Relaxed structures: Cu2ZnSiSe4

Biaxial strain was applied to Cu2ZnSiSe4 in the (010) plane. Positive strain is tensile. The atoms and the rest of the lattice relaxed, so that the only stress is the imposed one.

Cu2ZnSiSe4 (Pmn21), relaxed in HSE06 (VASP):
{"group": "Pmn2_1", "cell": {"a": 7.77, "b": 6.83, "c": 6.48}, "sites": [["Cu", "4b", 0.2474, 0.826, 0.9983], ["Se", "2a", 0, 0.3196, 0.6545], ["Se", "2a", 0, 0.6452, 0.1256], ["Se", "4b", 0.2381, 0.165, 0.1251], ["Si", "2a", 0, 0.3306, 0.0083], ["Zn", "2a", 0, 0.65, 0.509]]}

Cu2ZnSiSe4 (Pmn21), -1% biaxial strain in the (010) plane, relaxed in HSE06 (VASP):
{"group": "Pmn2_1", "cell": {"a": 7.692, "b": 6.893, "c": 6.415}, "sites": [["Cu", "4b", 0.2466, 0.8267, 0.9992], ["Se", "2a", 0, 0.3217, 0.6526], ["Se", "2a", 0, 0.6415, 0.1256], ["Se", "4b", 0.2389, 0.163, 0.1243], ["Si", "2a", 0, 0.3297, 0.0086], ["Zn", "2a", 0, 0.6501, 0.5105]]}

Cu2ZnSiSe4 (Pmn21), -1% biaxial strain in the (010) plane, relaxed in PBEsol (VASP):
{"group": "Pmn2_1", "cell": {"a": 7.641, "b": 6.781, "c": 6.351}, "sites": [["Cu", "4b", 0.247, 0.827, 0.9991], ["Se", "2a", 0, 0.319, 0.6462], ["Se", "2a", 0, 0.6509, 0.1252], ["Se", "4b", 0.2419, 0.159, 0.128], ["Si", "2a", 0, 0.3304, 0.0088], ["Zn", "2a", 0, 0.6518, 0.5098]]}

Cu2ZnSiSe4 (Pmn21), -1% biaxial strain in the (010) plane, relaxed in r2SCAN (VASP):
{"group": "Pmn2_1", "cell": {"a": 7.665, "b": 6.83, "c": 6.388}, "sites": [["Cu", "4b", 0.2467, 0.8272, 0.9993], ["Se", "2a", 0, 0.3211, 0.6493], ["Se", "2a", 0, 0.6465, 0.1253], ["Se", "4b", 0.2404, 0.1609, 0.1268], ["Si", "2a", 0, 0.3299, 0.0083], ["Zn", "2a", 0, 0.6522, 0.5092]]}

Cu2ZnSiSe4 (Pmn21), +1% biaxial strain in the (010) plane, relaxed in HSE06 (VASP):
{"group": "Pmn2_1", "cell": {"a": 7.847, "b": 6.775, "c": 6.545}, "sites": [["Cu", "4b", 0.2482, 0.8254, 0.9977], ["Se", "2a", 0, 0.3176, 0.6565], ["Se", "2a", 0, 0.6486, 0.1254], ["Se", "4b", 0.2373, 0.167, 0.1257], ["Si", "2a", 0, 0.3315, 0.0081], ["Zn", "2a", 0, 0.6497, 0.5076]]}

Cu2ZnSiSe4 (Pmn21), +1% biaxial strain in the (010) plane, relaxed in PBEsol (VASP):
{"group": "Pmn2_1", "cell": {"a": 7.795, "b": 6.662, "c": 6.479}, "sites": [["Cu", "4b", 0.2485, 0.8256, 0.9976], ["Se", "2a", 0, 0.3145, 0.6495], ["Se", "2a", 0, 0.6581, 0.1251], ["Se", "4b", 0.2405, 0.1632, 0.1298], ["Si", "2a", 0, 0.3321, 0.008], ["Zn", "2a", 0, 0.6519, 0.5068]]}

Cu2ZnSiSe4 (Pmn21), +1% biaxial strain in the (010) plane, relaxed in r2SCAN (VASP):
{"group": "Pmn2_1", "cell": {"a": 7.82, "b": 6.716, "c": 6.517}, "sites": [["Cu", "4b", 0.2481, 0.8257, 0.9973], ["Se", "2a", 0, 0.3163, 0.6529], ["Se", "2a", 0, 0.6534, 0.1254], ["Se", "4b", 0.2391, 0.165, 0.1283], ["Si", "2a", 0, 0.3316, 0.0079], ["Zn", "2a", 0, 0.6512, 0.5068]]}

Cu2ZnSiSe4 (Pmn21), +2% biaxial strain in the (010) plane, relaxed in HSE06 (VASP):
{"group": "Pmn2_1", "cell": {"a": 7.925, "b": 6.723, "c": 6.61}, "sites": [["Cu", "4b", 0.249, 0.8249, 0.9972], ["Se", "2a", 0, 0.3155, 0.6585], ["Se", "2a", 0, 0.6518, 0.1252], ["Se", "4b", 0.2366, 0.1691, 0.1262], ["Si", "2a", 0, 0.3323, 0.0079], ["Zn", "2a", 0, 0.6491, 0.5059]]}

Cu2ZnSiSe4 (Pmn21), +2% biaxial strain in the (010) plane, relaxed in PBEsol (VASP):
{"group": "Pmn2_1", "cell": {"a": 7.872, "b": 6.606, "c": 6.543}, "sites": [["Cu", "4b", 0.2493, 0.825, 0.9971], ["Se", "2a", 0, 0.3122, 0.6512], ["Se", "2a", 0, 0.6613, 0.1247], ["Se", "4b", 0.2399, 0.1653, 0.1307], ["Si", "2a", 0, 0.3326, 0.0078], ["Zn", "2a", 0, 0.6517, 0.5051]]}

Cu2ZnSiSe4 (Pmn21), +2% biaxial strain in the (010) plane, relaxed in r2SCAN (VASP):
{"group": "Pmn2_1", "cell": {"a": 7.897, "b": 6.665, "c": 6.581}, "sites": [["Cu", "4b", 0.2492, 0.8251, 0.9971], ["Se", "2a", 0, 0.3147, 0.6547], ["Se", "2a", 0, 0.6565, 0.1249], ["Se", "4b", 0.2384, 0.167, 0.129], ["Si", "2a", 0, 0.3322, 0.0078], ["Zn", "2a", 0, 0.6512, 0.5047]]}

Cu2ZnSiSe4 (Pmn21), +2% biaxial strain in the (010) plane, other dimensions held, relaxed in HSE06 (VASP):
{"group": "Pmn2_1", "cell": {"a": 7.925, "b": 6.83, "c": 6.61}, "sites": [["Cu", "4b", 0.2485, 0.8253, 0.9982], ["Se", "2a", 0, 0.3178, 0.6576], ["Se", "2a", 0, 0.6478, 0.1249], ["Se", "4b", 0.2364, 0.1682, 0.1252], ["Si", "2a", 0, 0.3317, 0.0079], ["Zn", "2a", 0, 0.6489, 0.5071]]}

Cu2ZnSiSe4 (Pmn21), +2% biaxial strain in the (010) plane, other dimensions held, relaxed in PBEsol (VASP):
{"group": "Pmn2_1", "cell": {"a": 7.872, "b": 6.72, "c": 6.543}, "sites": [["Cu", "4b", 0.2488, 0.8259, 0.9983], ["Se", "2a", 0, 0.3145, 0.6501], ["Se", "2a", 0, 0.6574, 0.124], ["Se", "4b", 0.2398, 0.164, 0.1298], ["Si", "2a", 0, 0.3319, 0.0078], ["Zn", "2a", 0, 0.6513, 0.5061]]}

Cu2ZnSiSe4 (Pmn21), +2% biaxial strain in the (010) plane, other dimensions held, relaxed in r2SCAN (VASP):
{"group": "Pmn2_1", "cell": {"a": 7.897, "b": 6.771, "c": 6.581}, "sites": [["Cu", "4b", 0.2485, 0.8262, 0.9981], ["Se", "2a", 0, 0.3163, 0.6539], ["Se", "2a", 0, 0.6529, 0.1244], ["Se", "4b", 0.2384, 0.1662, 0.1282], ["Si", "2a", 0, 0.3317, 0.0079], ["Zn", "2a", 0, 0.6502, 0.5056]]}
